Relaxed structures: PtSi

Hydrostatic pressure was applied to PtSi. The atoms and the lattice relaxed at each pressure.

PtSi (Pnma), at 3 GPa, relaxed in PBEsol:
{"group": "Pnma", "cell": {"a": 5.556, "b": 3.588, "c": 5.889}, "sites": [["Pt", "4c", 0.0009, 0.75, 0.1913], ["Si", "4c", 0.1766, 0.25, 0.416]]}

PtSi (Pnma), at 6 GPa, relaxed in PBEsol:
{"group": "Pnma", "cell": {"a": 5.53, "b": 3.57, "c": 5.865}, "sites": [["Pt", "4c", 0.0006, 0.25, 0.8092], ["Si", "4c", 0.1759, 0.25, 0.4161]]}

PtSi (Pnma), at 12 GPa, relaxed in PBEsol:
{"group": "Pnma", "cell": {"a": 5.482, "b": 3.537, "c": 5.823}, "sites": [["Pt", "4c", 0.003, 0.25, 0.8102], ["Si", "4c", 0.1745, 0.25, 0.4164]]}
